Relaxed structures: Hf6Sn2Ge

In Hf6Sn2Ge, a fraction x of the Hf atoms was replaced by Zr. Every composition used one cell of 9 atoms with 6 of these sites, and the atoms and the lattice relaxed.

Hf6Sn2Ge (P-62m), relaxed in PBEsol (VASP):
{"group": "P-62m", "cell": {"a": 7.537, "c": 3.769}, "sites": [["Ge", "1b", 0, 0, 0.5], ["Hf", "3f", 0, 0.2484, 0], ["Hf", "3g", 0, 0.6069, 0.5], ["Sn", "2c", "1/3", "2/3", 0]]}

Hf6Sn2Ge (P-62m), relaxed in TM (VASP):
{"group": "P-62m", "cell": {"a": 7.557, "c": 3.767}, "sites": [["Ge", "1b", 0, 0, 0.5], ["Hf", "3f", 0, 0.2485, 0], ["Hf", "3g", 0, 0.6063, 0.5], ["Sn", "2c", "1/3", "2/3", 0]]}

Hf5ZrSn2Ge (Amm2), relaxed in PBEsol (VASP):
{"group": "Amm2", "cell": {"a": 3.771, "b": 13.087, "c": 7.572}, "sites": [["Ge", "2b", 0.5, 0, 0.9988], ["Hf", "2b", 0.5, 0, 0.6085], ["Hf", "4d", 0, 0.1245, 0.8749], ["Hf", "4e", 0.5, 0.1968, 0.1968], ["Sn", "4d", 0, 0.167, 0.5003], ["Zr", "2a", 0, 0, 0.2487]]}

Hf5ZrSn2Ge (Amm2), relaxed in TM (VASP):
{"group": "Amm2", "cell": {"a": 3.764, "b": 13.134, "c": 7.593}, "sites": [["Ge", "2b", 0.5, 0, 0.9961], ["Hf", "2b", 0.5, 0, 0.6077], ["Hf", "4d", 0, 0.1249, 0.875], ["Hf", "4e", 0.5, 0.1969, 0.1974], ["Sn", "4d", 0, 0.1671, 0.5014], ["Zr", "2a", 0, 0, 0.2484]]}

Hf2Zr4Sn2Ge (Amm2), relaxed in PBEsol (VASP):
{"group": "Amm2", "cell": {"a": 3.811, "b": 13.139, "c": 7.603}, "sites": [["Ge", "2b", 0.5, 0, 0.9989], ["Hf", "4d", 0, 0.1237, 0.8755], ["Sn", "4d", 0, 0.1671, 0.5003], ["Zr", "2a", 0, 0, 0.2473], ["Zr", "2b", 0.5, 0, 0.6068], ["Zr", "4e", 0.5, 0.1975, 0.1976]]}

HfZr5Sn2Ge (Amm2), relaxed in PBEsol (VASP):
{"group": "Amm2", "cell": {"a": 3.812, "b": 13.21, "c": 7.613}, "sites": [["Ge", "2b", 0.5, 0, 0.9986], ["Hf", "2a", 0, 0, 0.7513], ["Sn", "4d", 0, 0.1663, 0.5004], ["Zr", "2b", 0.5, 0, 0.3956], ["Zr", "4d", 0, 0.1243, 0.1236], ["Zr", "4e", 0.5, 0.1968, 0.8032]]}

Zr6Sn2Ge (P-62m), relaxed in PBEsol (VASP):
{"group": "P-62m", "cell": {"a": 7.645, "c": 3.815}, "sites": [["Ge", "1b", 0, 0, 0.5], ["Sn", "2c", "1/3", "2/3", 0], ["Zr", "3f", 0, 0.2491, 0], ["Zr", "3g", 0, 0.6059, 0.5]]}

Zr6Sn2Ge (P-62m), relaxed in TM (VASP):
{"group": "P-62m", "cell": {"a": 7.686, "c": 3.822}, "sites": [["Ge", "1b", 0, 0, 0.5], ["Sn", "2c", "1/3", "2/3", 0], ["Zr", "3f", 0, 0.2491, 0], ["Zr", "3g", 0, 0.6052, 0.5]]}
